Relaxed structures: Hg3Zn2Te5

Films of Hg3Zn2Te5 with (100) faces were cut to different thicknesses. Each has the bulk's composition, and bare surfaces. Indices refer to the conventional cell of the ordered crystal (C2). On the cubic axes of the simpler crystal in which Zn and Hg aren't told apart, (100) is of the type {310}. The in-plane lattice was held at the bulk's, and all atoms relaxed.

Hg3Zn2Te5 (C2), relaxed in PBEsol (our DFT code):
{"group": "C2", "cell": {"a": 14.103, "b": 6.334, "c": 9.967, "beta": 134.72}, "sites": [["Hg", "2a", 0, 0.7995, 0], ["Hg", "4c", 0.0955, 0.3006, 0.7912], ["Te", "2b", 0, 0.0195, 0.5], ["Te", "4c", 0.1148, 0.5497, 0.3174], ["Te", "4c", 0.2053, 0.066, 0.1137], ["Zn", "4c", 0.199, 0.7992, 0.5952]]}

Hg3Zn2Te5 (C2), relaxed in r2SCAN+D3(BJ) (our DFT code):
{"group": "C2", "cell": {"a": 14.127, "b": 6.351, "c": 9.989, "beta": 134.68}, "sites": [["Hg", "2a", 0, 0.7985, 0], ["Hg", "4c", 0.0955, 0.3012, 0.79], ["Te", "2b", 0, 0.0178, 0.5], ["Te", "4c", 0.1153, 0.5496, 0.3181], ["Te", "4c", 0.2049, 0.0673, 0.1134], ["Zn", "4c", 0.1992, 0.7987, 0.5953]]}

Hg3Zn2Te5 (C2), relaxed in optB88-vdW (CP2K):
{"group": "C2", "cell": {"a": 14.45, "b": 6.512, "c": 10.225, "beta": 134.5}, "sites": [["Hg", "2a", 0, 0.8004, 0], ["Hg", "4c", 0.0938, 0.3034, 0.7868], ["Te", "2b", 0, 0.0155, 0.5], ["Te", "4c", 0.1168, 0.5497, 0.3188], ["Te", "4c", 0.2047, 0.0689, 0.1121], ["Zn", "4c", 0.1992, 0.795, 0.5959]]}

The (100) surface of Hg3Zn2Te5 (C2), 5.0 Å film, relaxed in HSE06 (our DFT code):
10
Lattice="10.0807 0 0 0 6.3952 0 0 0 17.1139" pbc="T T F"
Te 3.693 3.001 6.262
Te 7.281 0.48 7.441
Hg 3.158 5.055 7.826
Zn 1.783 2.199 7.954
Hg 5.02 1.866 8.557
Te 10.06 3.842 8.557
Zn 8.256 2.199 9.16
Hg 6.882 5.055 9.288
Te 2.758 0.48 9.673
Te 6.346 3.001 10.852

The (100) surface of Hg3Zn2Te5 (C2), 5.0 Å film, relaxed in PBEsol (our DFT code):
10
Lattice="9.9668 0 0 0 6.334 0 0 0 17.1139" pbc="T T F"
Te 3.668 2.96 6.26
Te 7.23 0.48 7.442
Hg 3.129 4.98 7.857
Zn 1.78 2.204 7.954
Hg 4.963 1.833 8.557
Te 9.946 3.838 8.557
Zn 8.146 2.204 9.159
Hg 6.797 4.98 9.256
Te 2.695 0.48 9.672
Te 6.258 2.96 10.854

The (100) surface of Hg3Zn2Te5 (C2), 5.0 Å film, relaxed in r2SCAN (our DFT code):
10
Lattice="10.0531 0 0 0 6.3896 0 0 0 17.1139" pbc="T T F"
Te 3.682 2.998 6.25
Te 7.277 0.48 7.429
Hg 3.185 5.047 7.844
Zn 1.797 2.207 7.964
Hg 5.006 1.868 8.557
Te 10.033 3.824 8.557
Zn 8.215 2.207 9.15
Hg 6.827 5.047 9.269
Te 2.735 0.48 9.684
Te 6.33 2.998 10.864

The (100) surface of Hg3Zn2Te5 (C2), 5.0 Å film, relaxed in r2SCAN+D3(BJ) (our DFT code):
10
Lattice="9.9885 0 0 0 6.3504 0 0 0 17.1139" pbc="T T F"
Te 3.663 2.976 6.24
Te 7.236 0.471 7.419
Hg 3.172 5.017 7.843
Zn 1.784 2.19 7.964
Hg 4.974 1.863 8.557
Te 9.968 3.819 8.557
Zn 8.163 2.19 9.15
Hg 6.776 5.017 9.271
Te 2.711 0.471 9.695
Te 6.285 2.976 10.874

The (100) surface of Hg3Zn2Te5 (C2), 5.0 Å film, relaxed in optB88-vdW (CP2K):
10
Lattice="10.2288 0 0 0 6.5122 0 0 0 17.1139" pbc="T T F"
Te 3.735 3.03 6.201
Te 7.424 0.489 7.404
Hg 3.27 5.152 7.817
Zn 1.792 2.249 7.958
Hg 5.093 1.904 8.557
Te 10.208 3.934 8.557
Zn 8.395 2.249 9.156
Hg 6.917 5.152 9.297
Te 2.763 0.489 9.71
Te 6.452 3.03 10.913

The (100) surface of Hg3Zn2Te5 (C2), 10.0 Å film, relaxed in HSE06 (our DFT code):
20
Lattice="10.0807 0 0 0 6.3952 0 0 0 22.1236" pbc="T T F"
Te 3.932 3.298 6.02
Te 6.963 0.106 7.241
Hg 3.071 5.063 7.739
Zn 8.613 1.848 7.757
Hg 5.038 2.037 8.185
Te 0.111 3.566 8.556
Hg 8.014 5.211 9.553
Te 3.015 0.457 9.738
Te 5.917 3.582 10.511
Zn 0.877 2.011 10.562
Te 9.142 0.385 11.613
Zn 4.101 5.208 11.561
Te 1.963 3.654 12.386
Hg 7.045 2.013 12.571
Te 4.868 0.368 13.567
Hg 10.021 5.235 13.938
Hg 1.907 1.865 14.385
Zn 6.446 5.046 14.367
Te 8.096 3.304 14.883
Te 1.046 0.1 16.104

The (100) surface of Hg3Zn2Te5 (C2), 10.0 Å film, relaxed in PBEsol (our DFT code):
20
Lattice="9.9668 0 0 0 6.334 0 0 0 22.1236" pbc="T T F"
Te 3.955 3.301 6.095
Te 6.809 0.07 7.268
Hg 3.055 5.014 7.833
Zn 8.442 1.795 7.856
Hg 4.982 2.029 8.289
Te 0.125 3.503 8.513
Hg 7.964 5.143 9.524
Te 2.974 0.482 9.804
Zn 0.851 2.011 10.541
Te 5.865 3.57 10.55
Te 9.024 0.403 11.574
Zn 4.071 5.178 11.583
Te 1.948 3.649 12.319
Hg 6.925 1.976 12.6
Te 4.797 0.336 13.61
Hg 9.907 5.196 13.835
Hg 1.867 1.847 14.29
Zn 6.447 4.962 14.268
Te 8.08 3.237 14.855
Te 0.967 0.134 16.028

The (100) surface of Hg3Zn2Te5 (C2), 10.0 Å film, relaxed in r2SCAN (our DFT code):
20
Lattice="10.0531 0 0 0 6.3896 0 0 0 22.1236" pbc="T T F"
Te 3.929 3.305 6.017
Te 6.934 0.091 7.229
Zn 8.563 1.82 7.806
Hg 3.114 5.078 7.758
Hg 5.04 2.058 8.195
Te 0.119 3.531 8.527
Hg 8.013 5.194 9.544
Te 3.012 0.467 9.767
Zn 0.88 2.016 10.548
Te 5.893 3.595 10.526
Te 9.125 0.4 11.598
Zn 4.085 5.211 11.576
Te 1.953 3.662 12.357
Hg 7.005 2 12.58
Te 4.846 0.336 13.597
Hg 9.977 5.253 13.929
Zn 6.455 5.015 14.318
Hg 1.851 1.883 14.366
Te 8.084 3.286 14.894
Te 1.036 0.11 16.106

The (100) surface of Hg3Zn2Te5 (C2), 10.0 Å film, relaxed in r2SCAN+D3(BJ) (our DFT code):
20
Lattice="9.9885 0 0 0 6.3504 0 0 0 22.1236" pbc="T T F"
Te 3.91 3.282 6.027
Te 6.881 0.075 7.231
Zn 8.507 1.802 7.814
Hg 3.086 5.047 7.768
Hg 5.006 2.043 8.213
Te 0.127 3.516 8.523
Hg 7.968 5.167 9.546
Te 2.988 0.47 9.776
Zn 0.874 2.012 10.545
Te 5.856 3.576 10.529
Te 9.066 0.401 11.595
Zn 4.059 5.187 11.579
Te 1.944 3.646 12.348
Hg 6.954 1.992 12.578
Te 4.805 0.34 13.601
Hg 9.915 5.218 13.91
Zn 6.415 4.977 14.31
Hg 1.847 1.872 14.356
Te 8.04 3.25 14.893
Te 1.023 0.107 16.097

The (100) surface of Hg3Zn2Te5 (C2), 15.0 Å film, relaxed in HSE06 (our DFT code):
30
Lattice="10.0807 0 0 0 6.3952 0 0 0 27.1334" pbc="T T F"
Te 3.911 3.303 6.004
Te 6.973 0.119 7.191
Hg 3.079 5.079 7.729
Zn 8.639 1.839 7.751
Hg 5.086 2.079 8.152
Te 0.121 3.571 8.563
Hg 7.982 5.189 9.496
Te 3.056 0.47 9.732
Zn 0.925 1.989 10.54
Te 5.898 3.569 10.499
Te 9.106 0.42 11.518
Zn 3.972 5.115 11.537
Hg 6.937 1.923 12.548
Te 2.037 3.507 12.451
Te 4.999 0.122 13.567
Hg 10.039 5.072 13.567
Hg 3.061 1.923 14.585
Te 7.961 3.507 14.683
Te 0.892 0.42 15.616
Zn 6.026 5.115 15.597
Zn 9.073 1.989 16.593
Te 4.1 3.569 16.635
Te 6.942 0.47 17.402
Hg 2.016 5.189 17.637
Te 9.877 3.571 18.571
Hg 4.912 2.079 18.981
Zn 1.359 1.839 19.383
Hg 6.919 5.079 19.405
Te 3.025 0.119 19.942
Te 6.087 3.303 21.129

The (100) surface of Hg3Zn2Te5 (C2), 15.0 Å film, relaxed in PBEsol (our DFT code):
30
Lattice="9.9668 0 0 0 6.334 0 0 0 27.1334" pbc="T T F"
Te 3.912 3.298 6.088
Te 6.838 0.086 7.245
Hg 3.049 5.026 7.832
Zn 8.476 1.794 7.888
Hg 5.032 2.062 8.251
Te 0.135 3.518 8.572
Hg 7.926 5.135 9.516
Te 3.019 0.496 9.805
Te 5.837 3.555 10.546
Zn 0.904 1.986 10.558
Te 9.009 0.429 11.532
Zn 3.917 5.065 11.555
Te 2.013 3.47 12.447
Hg 6.847 1.9 12.569
Te 4.943 0.09 13.567
Hg 9.926 5.03 13.567
Hg 3.038 1.9 14.564
Te 7.872 3.47 14.686
Te 0.876 0.429 15.602
Zn 5.968 5.065 15.579
Zn 8.981 1.986 16.575
Te 4.048 3.555 16.587
Te 6.866 0.496 17.329
Hg 1.959 5.135 17.617
Te 9.75 3.518 18.562
Hg 4.853 2.062 18.882
Zn 1.409 1.794 19.246
Hg 6.836 5.026 19.301
Te 3.047 0.086 19.888
Te 5.973 3.298 21.046

The (100) surface of Hg3Zn2Te5 (C2), 15.0 Å film, relaxed in r2SCAN (our DFT code):
30
Lattice="10.0531 0 0 0 6.3896 0 0 0 27.1334" pbc="T T F"
Te 3.896 3.308 6
Te 6.95 0.109 7.183
Hg 3.111 5.094 7.744
Zn 8.592 1.818 7.806
Hg 5.095 2.109 8.153
Te 0.128 3.544 8.551
Hg 7.978 5.191 9.502
Te 3.053 0.482 9.757
Zn 0.926 1.988 10.532
Te 5.877 3.581 10.511
Te 9.097 0.433 11.523
Zn 3.947 5.107 11.533
Te 2.037 3.493 12.434
Hg 6.9 1.911 12.554
Te 4.985 0.079 13.567
Hg 10.012 5.051 13.567
Hg 3.07 1.911 14.579
Te 7.934 3.493 14.699
Te 0.874 0.433 15.611
Zn 6.024 5.107 15.6
Zn 9.045 1.988 16.601
Te 4.094 3.581 16.622
Te 6.917 0.482 17.376
Hg 1.992 5.191 17.631
Te 9.843 3.544 18.582
Hg 4.876 2.109 18.981
Zn 1.379 1.818 19.327
Hg 6.86 5.094 19.389
Te 3.021 0.109 19.95
Te 6.075 3.308 21.134

The (100) surface of Hg3Zn2Te5 (C2), 15.0 Å film, relaxed in r2SCAN+D3(BJ) (our DFT code):
30
Lattice="9.9885 0 0 0 6.3504 0 0 0 27.1334" pbc="T T F"
Te 3.877 3.284 6.021
Te 6.906 0.091 7.199
Zn 8.542 1.8 7.828
Hg 3.086 5.062 7.766
Hg 5.07 2.093 8.179
Te 0.138 3.531 8.564
Hg 7.933 5.165 9.526
Te 3.035 0.486 9.777
Zn 0.922 1.984 10.541
Te 5.842 3.558 10.526
Te 9.041 0.438 11.536
Zn 3.92 5.076 11.538
Te 2.025 3.472 12.44
Hg 6.849 1.899 12.564
Te 4.953 0.069 13.567
Hg 9.948 5.019 13.567
Hg 3.058 1.899 14.569
Te 7.882 3.472 14.694
Te 0.865 0.438 15.597
Zn 5.987 5.076 15.595
Zn 8.984 1.984 16.592
Te 4.064 3.558 16.607
Te 6.872 0.486 17.357
Hg 1.973 5.165 17.607
Te 9.769 3.531 18.57
Hg 4.837 2.093 18.955
Zn 1.365 1.8 19.305
Hg 6.821 5.062 19.367
Te 3.001 0.091 19.935
Te 6.03 3.284 21.113

The (100) surface of Hg3Zn2Te5 (C2), 15.0 Å film, relaxed in optB88-vdW (CP2K):
30
Lattice="10.2288 0 0 0 6.5122 0 0 0 27.1334" pbc="T T F"
Te 4.03 3.403 5.85
Te 7.139 0.096 7.049
Hg 3.178 5.203 7.648
Zn 8.843 1.812 7.706
Hg 5.235 2.123 8.032
Te 0.193 3.611 8.476
Hg 8.147 5.252 9.434
Te 3.143 0.523 9.707
Te 5.97 3.661 10.449
Zn 0.949 2.012 10.502
Te 9.257 0.444 11.491
Zn 4.022 5.226 11.511
Te 2.086 3.566 12.412
Hg 7.019 1.968 12.525
Te 5.072 0.092 13.567
Hg 10.187 5.141 13.567
Hg 3.126 1.968 14.609
Te 8.059 3.566 14.721
Te 0.888 0.444 15.642
Zn 6.123 5.226 15.623
Zn 9.196 2.012 16.631
Te 4.174 3.661 16.684
Te 7.002 0.523 17.426
Hg 1.998 5.252 17.699
Te 9.952 3.611 18.658
Hg 4.91 2.123 19.101
Zn 1.302 1.812 19.427
Hg 6.967 5.203 19.486
Te 3.006 0.096 20.085
Te 6.115 3.403 21.284

The (100) surface of Hg3Zn2Te5 (C2), 20.0 Å film, relaxed in HSE06 (our DFT code):
40
Lattice="10.0807 0 0 0 6.3952 0 0 0 32.1431" pbc="T T F"
Te 3.906 3.305 5.99
Te 6.961 0.119 7.167
Zn 8.627 1.842 7.717
Hg 3.08 5.081 7.717
Hg 5.076 2.077 8.139
Te 0.112 3.572 8.523
Hg 7.979 5.192 9.469
Te 3.055 0.469 9.722
Zn 0.914 1.99 10.499
Te 5.9 3.572 10.481
Te 9.101 0.425 11.489
Zn 3.982 5.116 11.53
Te 2.026 3.506 12.407
Hg 6.943 1.937 12.536
Hg 10.058 5.093 13.542
Te 5.011 0.13 13.559
Hg 3.025 1.9 14.526
Te 7.982 3.516 14.666
Te 0.873 0.406 15.612
Zn 6.049 5.111 15.581
Te 4.064 3.604 16.531
Zn 8.969 1.914 16.562
Te 7.036 0.319 17.477
Hg 1.912 5.098 17.617
Hg 4.96 1.895 18.601
Te 10.006 3.327 18.584
Hg 8.075 5.134 19.607
Te 2.911 0.309 19.736
Zn 0.955 1.918 20.613
Te 5.917 3.622 20.654
Zn 4.023 5.187 21.645
Te 9.117 0.374 21.663
Te 1.882 3.667 22.421
Hg 7.039 1.994 22.674
Te 4.825 0.375 23.62
Hg 9.942 5.275 24.004
Hg 1.857 1.884 24.426
Zn 6.391 5.039 24.426
Te 8.057 3.316 24.976
Te 1.031 0.107 26.153

The (100) surface of Hg3Zn2Te5 (C2), 20.0 Å film, relaxed in PBEsol (our DFT code):
40
Lattice="9.9668 0 0 0 6.334 0 0 0 32.1431" pbc="T T F"
Te 3.908 3.299 6.103
Te 6.825 0.087 7.248
Zn 8.463 1.796 7.884
Hg 3.058 5.03 7.851
Hg 5.025 2.063 8.269
Te 0.131 3.518 8.555
Hg 7.929 5.136 9.511
Te 3.021 0.496 9.826
Zn 0.895 1.985 10.542
Te 5.842 3.561 10.554
Te 9.003 0.434 11.527
Zn 3.933 5.069 11.581
Te 2.008 3.47 12.428
Hg 6.85 1.911 12.581
Te 4.954 0.103 13.595
Hg 9.948 5.047 13.558
Hg 2.995 1.883 14.539
Te 7.892 3.482 14.688
Te 0.854 0.411 15.619
Zn 5.991 5.059 15.593
Zn 8.857 1.892 16.55
Te 4.027 3.578 16.524
Te 6.956 0.315 17.456
Hg 1.886 5.05 17.604
Te 9.894 3.27 18.549
Hg 4.9 1.88 18.585
Hg 7.998 5.078 19.562
Te 2.873 0.303 19.715
Zn 0.948 1.902 20.562
Te 5.845 3.601 20.617
Te 9.006 0.394 21.589
Zn 3.987 5.152 21.601
Te 1.86 3.663 22.318
Hg 6.919 1.969 22.632
Te 4.75 0.351 23.588
Hg 9.823 5.23 23.874
Hg 1.823 1.863 24.292
Zn 6.385 4.963 24.259
Te 8.023 3.254 24.895
Te 0.974 0.132 26.041

The (100) surface of Hg3Zn2Te5 (C2), 20.0 Å film, relaxed in r2SCAN (our DFT code):
40
Lattice="10.0531 0 0 0 6.3896 0 0 0 32.1431" pbc="T T F"
Te 3.894 3.311 5.99
Te 6.935 0.109 7.162
Hg 3.116 5.096 7.737
Zn 8.575 1.823 7.775
Hg 5.084 2.106 8.145
Te 0.119 3.546 8.51
Hg 7.977 5.193 9.476
Te 3.052 0.483 9.751
Zn 0.913 1.991 10.491
Te 5.88 3.586 10.496
Te 9.09 0.439 11.495
Zn 3.959 5.111 11.532
Te 2.025 3.495 12.391
Hg 6.908 1.929 12.546
Hg 10.036 5.079 13.545
Te 4.998 0.094 13.564
Hg 3.032 1.899 14.523
Te 7.957 3.506 14.683
Te 0.863 0.416 15.614
Zn 6.04 5.098 15.585
Te 4.061 3.611 16.529
Zn 8.937 1.904 16.558
Te 7.02 0.312 17.46
Hg 1.891 5.094 17.62
Hg 4.941 1.884 18.598
Te 9.979 3.289 18.579
Hg 8.069 5.124 19.597
Te 2.898 0.3 19.752
Zn 0.964 1.916 20.611
Te 5.886 3.634 20.648
Te 9.097 0.391 21.647
Zn 4.01 5.185 21.652
Te 1.871 3.678 22.392
Hg 7 1.998 22.667
Te 4.804 0.351 23.633
Hg 9.893 5.301 23.998
Hg 1.808 1.902 24.406
Zn 6.401 5.018 24.368
Te 8.041 3.304 24.981
Te 1.029 0.116 26.153

The (100) surface of Hg3Zn2Te5 (C2), 20.0 Å film, relaxed in r2SCAN+D3(BJ) (our DFT code):
40
Lattice="9.9885 0 0 0 6.3504 0 0 0 32.1431" pbc="T T F"
Te 3.879 3.285 6.026
Te 6.895 0.091 7.192
Zn 8.529 1.806 7.812
Hg 3.095 5.064 7.774
Hg 5.062 2.09 8.188
Te 0.133 3.533 8.537
Hg 7.937 5.167 9.514
Te 3.037 0.485 9.786
Zn 0.914 1.985 10.513
Te 5.849 3.565 10.526
Te 9.038 0.444 11.523
Zn 3.936 5.08 11.554
Te 2.018 3.473 12.411
Hg 6.859 1.917 12.57
Te 4.968 0.087 13.58
Hg 9.978 5.047 13.556
Hg 3.018 1.886 14.533
Te 7.908 3.489 14.69
Te 0.857 0.417 15.616
Zn 6.004 5.069 15.592
Te 4.034 3.592 16.527
Zn 8.877 1.894 16.551
Te 6.972 0.313 17.453
Hg 1.873 5.061 17.611
Hg 4.903 1.871 18.587
Te 9.913 3.262 18.564
Hg 8.021 5.092 19.573
Te 2.874 0.297 19.733
Zn 0.956 1.905 20.589
Te 5.843 3.62 20.62
Te 9.031 0.389 21.617
Zn 3.978 5.16 21.63
Te 1.855 3.66 22.357
Hg 6.943 1.992 22.629
Te 4.758 0.358 23.606
Hg 9.819 5.265 23.955
Zn 6.352 4.981 24.331
Hg 1.797 1.888 24.369
Te 7.986 3.266 24.951
Te 1.013 0.11 26.118

The (100) surface of Hg3Zn2Te5 (C2), 20.0 Å film, relaxed in optB88-vdW (CP2K):
40
Lattice="10.2288 0 0 0 6.5122 0 0 0 32.1431" pbc="T T F"
Te 4.034 3.391 5.794
Te 7.119 0.076 6.991
Zn 8.813 1.81 7.62
Hg 3.188 5.194 7.59
Hg 5.231 2.112 7.983
Te 0.169 3.614 8.365
Hg 8.142 5.251 9.385
Te 3.129 0.523 9.639
Zn 0.909 2.009 10.38
Te 5.972 3.653 10.397
Te 9.254 0.445 11.43
Zn 4.021 5.228 11.436
Te 2.069 3.56 12.3
Hg 7.027 1.975 12.49
Te 5.085 0.09 13.516
Hg 0.017 5.173 13.522
Hg 3.109 1.963 14.488
Te 8.092 3.596 14.662
Te 0.881 0.462 15.608
Zn 6.152 5.227 15.584
Te 4.129 3.719 16.536
Zn 9.086 1.971 16.559
Te 7.146 0.34 17.481
Hg 1.9 5.219 17.655
Hg 4.993 1.917 18.621
Te 10.154 3.346 18.628
Hg 8.212 5.231 19.653
Te 2.941 0.304 19.843
Zn 0.988 1.972 20.707
Te 5.984 3.701 20.713
Te 9.266 0.397 21.746
Zn 4.1 5.266 21.764
Te 1.88 3.779 22.504
Hg 7.097 1.995 22.758
Te 4.84 0.358 23.778
Hg 10.008 5.368 24.16
Zn 6.425 5.067 24.523
Hg 1.822 1.938 24.553
Te 8.12 3.332 25.152
Te 0.976 0.135 26.349
